Relaxed structures: LaGdO2S

A uniaxial stress strained LaGdO2S along [11-20]. Positive strain is tensile. The atoms and the rest of the lattice relaxed, so that the only stress is the imposed one.

LaGdO2S (P3m1), -3% uniaxial strain along [11-20], spin-polarized, relaxed in PBE (VASP):
{"group": "Cm", "cell": {"a": 6.952, "b": 3.852, "c": 6.874, "beta": 90.0}, "sites": [["Gd", "2a", 0.3334, 0, 0.7181], ["La", "2a", 0.1661, 0.5, 0.2788], ["O", "2a", 0.1643, 0.5, 0.6349], ["O", "2a", 0.3376, 0, 0.3787], ["S", "2a", 0.4986, 0.5, 0.9895]]}

LaGdO2S (P3m1), -1.5% uniaxial strain along [11-20], spin-polarized, relaxed in PBE (VASP):
{"group": "Cm", "cell": {"a": 6.915, "b": 3.912, "c": 6.845, "beta": 90.01}, "sites": [["Gd", "2a", 0.3333, 0, 0.718], ["La", "2a", 0.1664, 0.5, 0.279], ["O", "2a", 0.1655, 0.5, 0.6351], ["O", "2a", 0.3354, 0, 0.3784], ["S", "2a", 0.4993, 0.5, 0.9895]]}

LaGdO2S (P3m1), +1.5% uniaxial strain along [11-20], spin-polarized, relaxed in PBE (VASP):
{"group": "Cm", "cell": {"a": 6.844, "b": 4.031, "c": 6.788, "beta": 90.01}, "sites": [["Gd", "2a", 0.1665, 0.5, 0.7178], ["La", "2a", 0.3331, 0, 0.2794], ["O", "2a", 0.1687, 0.5, 0.3781], ["O", "2a", 0.3323, 0, 0.6352], ["S", "2a", 0.4994, 0.5, 0.9894]]}

LaGdO2S (P3m1), +3% uniaxial strain along [11-20], spin-polarized, relaxed in PBE (VASP):
{"group": "Cm", "cell": {"a": 6.81, "b": 4.091, "c": 6.762, "beta": 90.03}, "sites": [["Gd", "2a", 0.1663, 0.5, 0.7177], ["La", "2a", 0.3329, 0, 0.2797], ["O", "2a", 0.1706, 0.5, 0.378], ["O", "2a", 0.3313, 0, 0.6352], ["S", "2a", 0.4988, 0.5, 0.9894]]}

LaGdO2S (P3m1), +3% uniaxial strain along [11-20], other dimensions held, spin-polarized, relaxed in PBE (VASP):
{"group": "Cm", "cell": {"a": 6.879, "b": 4.091, "c": 6.816, "beta": 90.0}, "sites": [["Gd", "2a", 0.1663, 0.5, 0.7168], ["La", "2a", 0.3331, 0, 0.2807], ["O", "2a", 0.1694, 0.5, 0.3787], ["O", "2a", 0.3321, 0, 0.6343], ["S", "2a", 0.4991, 0.5, 0.9896]]}
